Sc3RhAu2 (P-3m1)

This crystal was modelled from ScRh (Pm-3m) by replacing 66.7% of the Rh by Au in an ordered pattern.

How was it computed?
The geometry is from PBEsol (VASP, 450 eV cutoff) under symmetry constraints. Values from the machine-learned potential PET-OMAD-S follow a separate relaxation.

Computing times, on virtual CPUs of a shared Intel Xeon server
Method | k-points | One run
PBEsol (VASP) | 9×9×6 | 1.8 min on 1 CPU
PET-OMAD-S | n/a | under 1 s on 1 CPU
One run is the wall time to compute the 6-atom cell from scratch, at fixed geometry with those k-points, plus any analysis of its bands, orbitals and charges, which differs between methods.

The thermal expansion is from quasi-harmonic theory to first order, for the perfect crystal. Against 85 measured crystals, PBEsol's mean coefficient was typically 8% off in insulators and 12% in metals, mostly too low, and one time in ten a quarter off or more. The phonons were computed in supercells, with k-meshes of their own and a smearing of 0.3 eV. The learned potential's expansion is only a rough guide: typically 10% off PBEsol's, and at times a third or more. A metal's electrons add a small part, which the learned potential leaves out. The heat capacity is that of harmonic phonons and any free electrons at the static lattice, with the work of expansion. Against 97 measured crystals, PBEsol's heat capacity was typically 1.5% off, and one time in ten 5% or more.

Where are the atoms?
The crystal is trigonal (P-3m1). Its primitive cell in POSCAR format:
Sc3RhAu2
1.0
3.2871 0 3.2871
0 3.2871 3.2871
-3.3457 -3.3457 3.3457
Sc Au Rh
3 2 1
Direct
0.3333 0.3333 0.832
0.6667 0.6667 0.1667
0 0 0.5014
0 0 0.978
0.3333 0.3333 0.3554
0.6667 0.6667 0.6667

What is known of its stability?
At 0 K, PBEsol finds no imaginary vibration at the zone centre. Its PBEsol energy of mixing from ScRh and ScAu in the Pm-3m structure is +38 meV/atom.

What does the calculation predict?
Property | Method and value
Formation energy (eV/atom) | PBEsol gives −0.843, PET-OMAD-S gives −0.855
Volume per atom (Å³) | PBEsol gives 18.08, PET-OMAD-S gives 17.97
Mean linear thermal expansion coefficient at 300 K (10⁻⁶/K) | PBEsol gives 10.7, PET-OMAD-S gives 11.8
Heat capacity at constant pressure at 300 K (J/(K·mol of atoms)) | PBEsol gives 24.8, PET-OMAD-S gives 24.3

It has no band gap in PBEsol.